Relaxed structures: VNi2Al

In VNi2Al, every Ni atom was replaced by Mn, Co, Pd or Pt. Each began in the structure of VNi2Al, and the atoms and the lattice relaxed within its symmetry.

VNi2Al (Fm-3m), relaxed in AM05 (VASP):
{"group": "Fm-3m", "cell": {"a": 5.731}, "sites": [["Al", "4b", 0, 0, 0.5], ["Ni", "8c", 0.25, 0.25, 0.25], ["V", "4a", 0, 0, 0]]}

VNi2Al (Fm-3m), relaxed in SCAN+rVV10 (VASP):
{"group": "Fm-3m", "cell": {"a": 5.713}, "sites": [["Al", "4b", 0, 0, 0.5], ["Ni", "8c", 0.25, 0.25, 0.25], ["V", "4a", 0, 0, 0]]}

VMn2Al (Fm-3m), spin-polarized, relaxed in AM05 (VASP) (doubtful):
{"group": "Fm-3m", "cell": {"a": 5.737}, "sites": [["Al", "4b", 0, 0, 0.5], ["Mn", "8c", 0.25, 0.25, 0.25], ["V", "4a", 0, 0, 0]]}

VMn2Al (Fm-3m), spin-polarized, relaxed in SCAN+rVV10 (VASP) (doubtful):
{"group": "Fm-3m", "cell": {"a": 6.003}, "sites": [["Al", "4b", 0, 0, 0.5], ["Mn", "8c", 0.25, 0.25, 0.25], ["V", "4a", 0, 0, 0]]}

VMn2Al (Fm-3m), spin-polarized, relaxed in r2SCAN+rVV10 (our DFT code) (doubtful):
{"group": "Fm-3m", "cell": {"a": 6.031}, "sites": [["Al", "4b", 0, 0, 0.5], ["Mn", "8c", 0.25, 0.25, 0.25], ["V", "4a", 0, 0, 0]]}

VCo2Al (Fm-3m), spin-polarized, relaxed in AM05 (VASP):
{"group": "Fm-3m", "cell": {"a": 5.681}, "sites": [["Al", "4b", 0, 0, 0.5], ["Co", "8c", 0.25, 0.25, 0.25], ["V", "4a", 0, 0, 0]]}

VCo2Al (Fm-3m), spin-polarized, relaxed in SCAN+rVV10 (VASP):
{"group": "Fm-3m", "cell": {"a": 5.691}, "sites": [["Al", "4b", 0, 0, 0.5], ["Co", "8c", 0.25, 0.25, 0.25], ["V", "4a", 0, 0, 0]]}

VPd2Al (Fm-3m), spin-polarized, not the ground state, unstable to distortion according to a learned potential, relaxed in PBEsol (our DFT code):
{"group": "Fm-3m", "cell": {"a": 6.114}, "sites": [["Al", "4b", 0, 0, 0.5], ["Pd", "8c", 0.25, 0.25, 0.25], ["V", "4a", 0, 0, 0]]}

VPd2Al (Fm-3m), spin-polarized, not the ground state, unstable to distortion according to a learned potential, relaxed in AM05 (VASP):
{"group": "Fm-3m", "cell": {"a": 6.109}, "sites": [["Al", "4b", 0, 0, 0.5], ["Pd", "8c", 0.25, 0.25, 0.25], ["V", "4a", 0, 0, 0]]}

VPd2Al (Fm-3m), spin-polarized, not the ground state, unstable to distortion according to a learned potential, relaxed in SCAN+rVV10 (VASP):
{"group": "Fm-3m", "cell": {"a": 6.122}, "sites": [["Al", "4b", 0, 0, 0.5], ["Pd", "8c", 0.25, 0.25, 0.25], ["V", "4a", 0, 0, 0]]}

VPd2Al (Fm-3m), spin-polarized, not the ground state, unstable to distortion according to a learned potential, relaxed in r2SCAN+rVV10 (our DFT code):
{"group": "Fm-3m", "cell": {"a": 6.145}, "sites": [["Al", "4b", 0, 0, 0.5], ["Pd", "8c", 0.25, 0.25, 0.25], ["V", "4a", 0, 0, 0]]}

VPd2Al (Fm-3m), spin-polarized, not the ground state, unstable to distortion according to a learned potential, relaxed in HSE06 (our DFT code):
{"group": "Fm-3m", "cell": {"a": 6.188}, "sites": [["Al", "4b", 0, 0, 0.5], ["Pd", "8c", 0.25, 0.25, 0.25], ["V", "4a", 0, 0, 0]]}

VPt2Al (Fm-3m), spin-polarized, unstable to distortion according to a learned potential, relaxed in AM05 (VASP):
{"group": "Fm-3m", "cell": {"a": 6.139}, "sites": [["Al", "4b", 0, 0, 0.5], ["Pt", "8c", 0.25, 0.25, 0.25], ["V", "4a", 0, 0, 0]]}

VPt2Al (Fm-3m), spin-polarized, unstable to distortion according to a learned potential, relaxed in SCAN+rVV10 (VASP):
{"group": "Fm-3m", "cell": {"a": 6.128}, "sites": [["Al", "4b", 0, 0, 0.5], ["Pt", "8c", 0.25, 0.25, 0.25], ["V", "4a", 0, 0, 0]]}

VPt2Al (Fm-3m), spin-polarized, unstable to distortion according to a learned potential, relaxed in r2SCAN+rVV10 (our DFT code):
{"group": "Fm-3m", "cell": {"a": 6.171}, "sites": [["Al", "4b", 0, 0, 0.5], ["Pt", "8c", 0.25, 0.25, 0.25], ["V", "4a", 0, 0, 0]]}

VPt2Al (Fm-3m), spin-polarized, unstable to distortion according to a learned potential, relaxed in HSE06 (our DFT code):
{"group": "Fm-3m", "cell": {"a": 6.198}, "sites": [["Al", "4b", 0, 0, 0.5], ["Pt", "8c", 0.25, 0.25, 0.25], ["V", "4a", 0, 0, 0]]}

VPd2Al (Fm-3m), held on the lattice of VNi2Al, spin-polarized, relaxed in r2SCAN (our DFT code):
{"group": "Fm-3m", "cell": {"a": 5.748}, "sites": [["Al", "4b", 0, 0, 0.5], ["Pd", "8c", 0.25, 0.25, 0.25], ["V", "4a", 0, 0, 0]]}

VPd2Al (Fm-3m), held on the lattice of VNi2Al, spin-polarized, relaxed in PBEsol (our DFT code):
{"group": "Fm-3m", "cell": {"a": 5.732}, "sites": [["Al", "4b", 0, 0, 0.5], ["Pd", "8c", 0.25, 0.25, 0.25], ["V", "4a", 0, 0, 0]]}

VPd2Al (Fm-3m), held on the lattice of VNi2Al, spin-polarized, relaxed in AM05 (VASP):
{"group": "Fm-3m", "cell": {"a": 5.731}, "sites": [["Al", "4b", 0, 0, 0.5], ["Pd", "8c", 0.25, 0.25, 0.25], ["V", "4a", 0, 0, 0]]}

VPd2Al (Fm-3m), held on the lattice of VNi2Al, spin-polarized, relaxed in SCAN+rVV10 (VASP):
{"group": "Fm-3m", "cell": {"a": 5.713}, "sites": [["Al", "4b", 0, 0, 0.5], ["Pd", "8c", 0.25, 0.25, 0.25], ["V", "4a", 0, 0, 0]]}

VPd2Al (Fm-3m), held on the lattice of VNi2Al, spin-polarized, relaxed in r2SCAN+rVV10 (our DFT code):
{"group": "Fm-3m", "cell": {"a": 5.734}, "sites": [["Al", "4b", 0, 0, 0.5], ["Pd", "8c", 0.25, 0.25, 0.25], ["V", "4a", 0, 0, 0]]}

VPd2Al (Fm-3m), held on the lattice of VNi2Al, spin-polarized, relaxed in HSE06 (our DFT code):
{"group": "Fm-3m", "cell": {"a": 5.741}, "sites": [["Al", "4b", 0, 0, 0.5], ["Pd", "8c", 0.25, 0.25, 0.25], ["V", "4a", 0, 0, 0]]}
